Computed properties of PbSi4C5 (P3m1)

PbSi4C5 was built from SnSi4C5 (P3m1; itself made from SiC by substitution) by replacing Sn by Pb.

VASP relaxed the cell in PBEsol, with PBE PAW potentials (C, Si, Pb_d), a 520 eV cutoff, Gaussian smearing of 0.1 eV. A copy was also relaxed with the machine-learned potential PET-OMAD-S and r2SCAN+D3(BJ) (VASP).

Computing times, on virtual CPUs of a shared server
Method | k-points | One run
PBEsol (VASP) | 13×13×3 | 2.6 min on 1 CPU
r2SCAN+D3(BJ) (VASP) | 13×13×3 | 3.2 min on 4 CPUs
PET-OMAD-S | n/a | under 1 s on 1 CPU
One run is the wall time to compute the 10-atom cell from scratch, at fixed geometry with those k-points, plus any analysis of its bands, orbitals and charges, which differs between methods.

Spin-orbit coupling is left out of the properties listed below, though the crystal holds Pb. The formation energy's elemental references include diamond-cubic C.

{"space_group": "P3m1 (No. 156)", "abc_angstrom": [3.195, 3.195, 13.249], "angles": [90, 90, 120], "sites": [["C", "1a", 0, 0, 0.9749], ["C", "1c", 0.6667, 0.3333, 0.349], ["C", "1b", 0.3333, 0.6667, 0.1604], ["C", "1a", 0, 0, 0.5375], ["C", "1b", 0.3333, 0.6667, 0.7223], ["Si", "1a", 0, 0, 0.3953], ["Si", "1b", 0.3333, 0.6667, 0.0179], ["Si", "1c", 0.6667, 0.3333, 0.2068], ["Si", "1b", 0.3333, 0.6667, 0.5836], ["Pb", "1a", 0, 0, 0.8024]]}

Method | Band gap (eV) | Formation energy (eV/atom) | Volume per atom (Å³) | Bulk modulus (GPa)
PBEsol | 0.00 | 0.240 | 11.71 | n/a
PET-OMAD-S | n/a | 0.240 | 11.73 | 183
r2SCAN+D3(BJ) | 0.15 | 0.168 | 11.69 | n/a

It has no band gap in PBEsol. The tight-binding model GFN1-xTB disagrees on the band gap, giving 1.39 eV.

At 0 K, PBEsol finds no imaginary vibration at the zone centre. In PBEsol it is unstable against its elements.